Relaxed structures: B2PN

One point defect at a time was put into B2PN: B vacancy; P-on-N antisite; P vacancy. The perfect cell has 32 atoms. Its lattice was held, and the atoms relaxed.

A neutral B vacancy in B2PN (P-4m2), 32-atom cell, relaxed in r2SCAN (VASP):
{"group": "Fmm2", "cell": {"a": 11.611, "b": 11.611, "c": 8.275}, "sites": [["B", "4a", 0, 0, 0.5186], ["B", "8b", 0.25, 0.25, 0.0223], ["B", "8c", 0, 0.2397, 0.0226], ["B", "8d", 0.2456, 0, 0.5261], ["B", "16e", 0.1232, 0.1226, 0.7267], ["B", "16e", 0.1283, 0.1198, 0.2256], ["N", "8d", 0.1211, 0, 0.6209], ["N", "8d", 0.1491, 0, 0.1377], ["N", "16e", 0.1237, 0.2499, 0.1242], ["P", "8c", 0, 0.1015, 0.8765], ["P", "8c", 0, 0.1286, 0.3689], ["P", "16e", 0.2489, 0.1255, 0.8761]]}

A neutral B vacancy in B2PN (P-4m2), 32-atom cell, relaxed in PBE (VASP):
{"group": "Fmm2", "cell": {"a": 11.627, "b": 11.627, "c": 8.305}, "sites": [["B", "4a", 0, 0, 0.5191], ["B", "8b", 0.25, 0.25, 0.0229], ["B", "8c", 0, 0.2399, 0.0229], ["B", "8d", 0.2453, 0, 0.5266], ["B", "16e", 0.1231, 0.1228, 0.7263], ["B", "16e", 0.1283, 0.12, 0.2249], ["N", "8d", 0.1208, 0, 0.621], ["N", "8d", 0.1492, 0, 0.1377], ["N", "16e", 0.1237, 0.2499, 0.1242], ["P", "8c", 0, 0.1018, 0.877], ["P", "8c", 0, 0.1285, 0.3688], ["P", "16e", 0.2489, 0.1255, 0.876]]}

A neutral P-on-N antisite in B2PN (P-4m2), 32-atom cell, relaxed in r2SCAN (VASP):
{"group": "I-42m", "cell": {"a": 8.21, "c": 8.275}, "sites": [["B", "8i", 0.1205, 0.1205, 0.6052], ["B", "8i", 0.1454, 0.1454, 0.1153], ["B", "16j", 0.1217, 0.3768, 0.3978], ["N", "2b", 0, 0, 0.5], ["N", "4c", 0, 0.5, 0], ["N", "8i", 0.2417, 0.2417, 0.5025], ["P", "2a", 0, 0, 0], ["P", "16j", 0.0013, 0.2535, 0.2509]]}

A neutral P-on-N antisite in B2PN (P-4m2), 32-atom cell, relaxed in PBE (VASP):
{"group": "I-42m", "cell": {"a": 8.221, "c": 8.305}, "sites": [["B", "8i", 0.1203, 0.1203, 0.6048], ["B", "8i", 0.146, 0.146, 0.1149], ["B", "16j", 0.1217, 0.3766, 0.3985], ["N", "2b", 0, 0, 0.5], ["N", "4c", 0, 0.5, 0], ["N", "8i", 0.2414, 0.2414, 0.5025], ["P", "2a", 0, 0, 0], ["P", "16j", 0.0011, 0.2536, 0.2507]]}

A neutral P vacancy in B2PN (P-4m2), 32-atom cell, relaxed in r2SCAN (VASP):
{"group": "I-42m", "cell": {"a": 8.21, "c": 8.275}, "sites": [["B", "8i", 0.0891, 0.0891, 0.1572], ["B", "8i", 0.1349, 0.1349, 0.6376], ["B", "16j", 0.124, 0.371, 0.8519], ["N", "16j", 0.005, 0.2498, 0.7429], ["P", "2b", 0, 0, 0.5], ["P", "4c", 0, 0.5, 0], ["P", "8i", 0.2282, 0.2282, 0.0022]]}

A neutral P vacancy in B2PN (P-4m2), 32-atom cell, relaxed in PBE (VASP):
{"group": "I-42m", "cell": {"a": 8.221, "c": 8.305}, "sites": [["B", "8i", 0.0884, 0.0884, 0.1577], ["B", "8i", 0.135, 0.135, 0.6381], ["B", "16j", 0.1242, 0.371, 0.8513], ["N", "16j", 0.005, 0.2498, 0.7429], ["P", "2b", 0, 0, 0.5], ["P", "4c", 0, 0.5, 0], ["P", "8i", 0.2277, 0.2277, 0.0025]]}
